Relaxed structures: HfTe2

In HfTe2, one Te atom in 18 was replaced by Ge or Sn. All runs used one cell of 27 atoms, in which the atoms and the lattice relaxed.

Ge substituting for Te in HfTe2 (P-3m1), 1 in 18, relaxed in r2SCAN+D3(BJ) (VASP):
{"group": "R3m", "cell": {"a": 11.84, "c": 19.995}, "sites": [["Ge", "3a", 0, 0, 0.0356], ["Hf", "9b", 0.2156, 0.1078, 0.1105], ["Hf", "9b", 0.2221, 0.4441, 0.4432], ["Hf", "9b", 0.2221, 0.4441, 0.1108], ["Te", "3a", 0, 0, 0.357], ["Te", "3a", 0, 0, 0.6894], ["Te", "9b", 0.1091, 0.5546, 0.8659], ["Te", "9b", 0.1102, 0.5551, 0.198], ["Te", "9b", 0.111, 0.222, 0.8641], ["Te", "18c", 0.0008, 0.3317, 0.0234]]}

Ge substituting for Te in HfTe2 (P-3m1), 1 in 18, relaxed in rev-vdW-DF2 (VASP):
{"group": "R3m", "cell": {"a": 11.711, "c": 19.938}, "sites": [["Ge", "3a", 0, 0, 0.6989], ["Hf", "9b", 0.2171, 0.1085, 0.7775], ["Hf", "9b", 0.222, 0.4439, 0.1095], ["Hf", "9b", 0.2221, 0.1111, 0.1111], ["Te", "3a", 0, 0, 0.0212], ["Te", "3a", 0, 0, 0.3535], ["Te", "9b", 0.1093, 0.5546, 0.5349], ["Te", "9b", 0.1099, 0.5549, 0.8671], ["Te", "9b", 0.1108, 0.2217, 0.5333], ["Te", "18c", 0.0007, 0.3312, 0.6877]]}

Sn substituting for Te in HfTe2 (P-3m1), 1 in 18, relaxed in r2SCAN+D3(BJ) (VASP):
{"group": "R3m", "cell": {"a": 11.818, "c": 20.057}, "sites": [["Hf", "9b", 0.2213, 0.4425, 0.4466], ["Hf", "9b", 0.2214, 0.1107, 0.1116], ["Hf", "9b", 0.2217, 0.4435, 0.1095], ["Sn", "3a", 0, 0, 0.6855], ["Te", "3a", 0, 0, 0.0238], ["Te", "3a", 0, 0, 0.3565], ["Te", "9b", 0.1094, 0.2187, 0.5322], ["Te", "9b", 0.1099, 0.555, 0.8651], ["Te", "9b", 0.1103, 0.5551, 0.5322], ["Te", "18c", 0.0007, 0.3311, 0.6904]]}

Sn substituting for Te in HfTe2 (P-3m1), 1 in 18, relaxed in rev-vdW-DF2 (VASP):
{"group": "R3m", "cell": {"a": 11.712, "c": 19.971}, "sites": [["Hf", "9b", 0.2207, 0.4414, 0.4471], ["Hf", "9b", 0.2212, 0.1106, 0.1117], ["Hf", "9b", 0.2216, 0.4431, 0.1092], ["Sn", "3a", 0, 0, 0.6826], ["Te", "3a", 0, 0, 0.0217], ["Te", "3a", 0, 0, 0.3541], ["Te", "9b", 0.109, 0.218, 0.5343], ["Te", "9b", 0.1097, 0.5549, 0.8674], ["Te", "9b", 0.1106, 0.5553, 0.5345], ["Te", "18c", 0.0006, 0.3305, 0.6881]]}
